Relaxed structures: Sr3CaF8

One point defect at a time was put into Sr3CaF8: Sr vacancy (site 2 of 2); F interstitial. The perfect cell has 48 atoms. Its lattice was held, and the atoms relaxed.

Sr3CaF8 (I4/mmm), relaxed in r2SCAN:
{"group": "I4/mmm", "cell": {"a": 5.707, "c": 11.402}, "sites": [["Ca", "2b", 0, 0, 0.5], ["F", "16m", 0.243, 0.243, 0.3781], ["Sr", "2a", 0, 0, 0], ["Sr", "4d", 0, 0.5, 0.25]]}

Sr3CaF8 (I4/mmm), relaxed in PBEsol:
{"group": "I4/mmm", "cell": {"a": 5.678, "c": 11.344}, "sites": [["Ca", "2b", 0, 0, 0.5], ["F", "16m", 0.2432, 0.2432, 0.378], ["Sr", "2a", 0, 0, 0], ["Sr", "4d", 0, 0.5, 0.25]]}

Sr3CaF8 (I4/mmm), relaxed in r2SCAN+D3(BJ):
{"group": "I4/mmm", "cell": {"a": 5.688, "c": 11.365}, "sites": [["Ca", "2b", 0, 0, 0.5], ["F", "16m", 0.2429, 0.2429, 0.3782], ["Sr", "2a", 0, 0, 0], ["Sr", "4d", 0, 0.5, 0.25]]}

A neutral Sr vacancy (site 2 of 2) in Sr3CaF8 (I4/mmm), 48-atom cell, spin-polarized, relaxed in r2SCAN:
{"group": "I-42m", "cell": {"a": 8.071, "c": 22.804}, "sites": [["Ca", "8i", 0.2481, 0.2481, 0.1264], ["F", "16j", 0.0038, 0.2487, 0.0642], ["F", "16j", 0.0051, 0.2506, 0.1854], ["F", "16j", 0.0078, 0.2494, 0.6875], ["F", "16j", 0.015, 0.2627, 0.5686], ["Sr", "2a", 0, 0, 0], ["Sr", "4c", 0, 0.5, 0], ["Sr", "4d", 0, 0.5, 0.25], ["Sr", "4e", 0, 0, 0.2487], ["Sr", "8i", 0.2454, 0.2454, 0.3752]]}

A neutral Sr vacancy (site 2 of 2) in Sr3CaF8 (I4/mmm), 48-atom cell, spin-polarized, relaxed in PBEsol:
{"group": "I-42m", "cell": {"a": 8.029, "c": 22.689}, "sites": [["Ca", "8i", 0.2486, 0.2486, 0.1261], ["F", "16j", 0.0034, 0.2479, 0.0641], ["F", "16j", 0.005, 0.2508, 0.1853], ["F", "16j", 0.0074, 0.2491, 0.6878], ["F", "16j", 0.0145, 0.265, 0.5689], ["Sr", "2a", 0, 0, 0], ["Sr", "4c", 0, 0.5, 0], ["Sr", "4d", 0, 0.5, 0.25], ["Sr", "4e", 0, 0, 0.2482], ["Sr", "8i", 0.2451, 0.2451, 0.3753]]}

A neutral Sr vacancy (site 2 of 2) in Sr3CaF8 (I4/mmm), 48-atom cell, spin-polarized, relaxed in r2SCAN+D3(BJ):
{"group": "I-42m", "cell": {"a": 8.045, "c": 22.729}, "sites": [["Ca", "8i", 0.2482, 0.2482, 0.1263], ["F", "16j", 0.0039, 0.249, 0.0642], ["F", "16j", 0.0051, 0.2506, 0.1853], ["F", "16j", 0.0079, 0.2495, 0.6874], ["F", "16j", 0.0151, 0.2611, 0.5681], ["Sr", "2a", 0, 0, 0], ["Sr", "4c", 0, 0.5, 0], ["Sr", "4d", 0, 0.5, 0.25], ["Sr", "4e", 0, 0, 0.2487], ["Sr", "8i", 0.2452, 0.2452, 0.3753]]}

A neutral F interstitial in Sr3CaF8 (I4/mmm), 48-atom cell, spin-polarized, relaxed in r2SCAN:
{"group": "I4mm", "cell": {"a": 8.071, "c": 22.804}, "sites": [["Ca", "2a", 0, 0, 0.2489], ["Ca", "2a", 0, 0, 0.751], ["Ca", "4b", 0, 0.5, 0.4986], ["F", "2a", 0, 0, 0.6222], ["F", "8d", 0, 0.2424, 0.8117], ["F", "8d", 0, 0.2425, 0.3108], ["F", "8d", 0, 0.2442, 0.1886], ["F", "8d", 0, 0.247, 0.6919], ["F", "8d", 0, 0.2562, 0.4383], ["F", "8d", 0, 0.2569, 0.0614], ["F", "8d", 0, 0.2569, 0.9391], ["F", "8d", 0, 0.2636, 0.5581], ["Sr", "2a", 0, 0, 0.0008], ["Sr", "2a", 0, 0, 0.4997], ["Sr", "4b", 0, 0.5, 0.2513], ["Sr", "8c", 0.2466, 0.2466, 0.6248], ["Sr", "8c", 0.2498, 0.2498, 0.375]]}

A neutral F interstitial in Sr3CaF8 (I4/mmm), 48-atom cell, spin-polarized, relaxed in PBEsol:
{"group": "I4mm", "cell": {"a": 8.029, "c": 22.689}, "sites": [["Ca", "2a", 0, 0, 0.249], ["Ca", "2a", 0, 0, 0.7489], ["Ca", "4b", 0, 0.5, 0.4979], ["F", "2a", 0, 0, 0.6182], ["F", "8d", 0, 0.2425, 0.8116], ["F", "8d", 0, 0.2428, 0.3111], ["F", "8d", 0, 0.2438, 0.1888], ["F", "8d", 0, 0.2491, 0.6917], ["F", "8d", 0, 0.2549, 0.4388], ["F", "8d", 0, 0.255, 0.0614], ["F", "8d", 0, 0.257, 0.9389], ["F", "8d", 0, 0.2687, 0.5586], ["Sr", "2a", 0, 0, 0.0005], ["Sr", "2a", 0, 0, 0.5028], ["Sr", "4b", 0, 0.5, 0.2515], ["Sr", "8c", 0.2464, 0.2464, 0.625], ["Sr", "8c", 0.2495, 0.2495, 0.3751]]}

A neutral F interstitial in Sr3CaF8 (I4/mmm), 48-atom cell, spin-polarized, relaxed in r2SCAN+D3(BJ):
{"group": "I4mm", "cell": {"a": 8.045, "c": 22.729}, "sites": [["Ca", "2a", 0, 0, 0.2489], ["Ca", "2a", 0, 0, 0.751], ["Ca", "4b", 0, 0.5, 0.4986], ["F", "2a", 0, 0, 0.6223], ["F", "8d", 0, 0.2423, 0.8117], ["F", "8d", 0, 0.2424, 0.3108], ["F", "8d", 0, 0.2442, 0.1886], ["F", "8d", 0, 0.247, 0.6919], ["F", "8d", 0, 0.2562, 0.4383], ["F", "8d", 0, 0.2569, 0.9392], ["F", "8d", 0, 0.257, 0.0614], ["F", "8d", 0, 0.2636, 0.5581], ["Sr", "2a", 0, 0, 0.0008], ["Sr", "2a", 0, 0, 0.4997], ["Sr", "4b", 0, 0.5, 0.2513], ["Sr", "8c", 0.2467, 0.2467, 0.6248], ["Sr", "8c", 0.2498, 0.2498, 0.375]]}
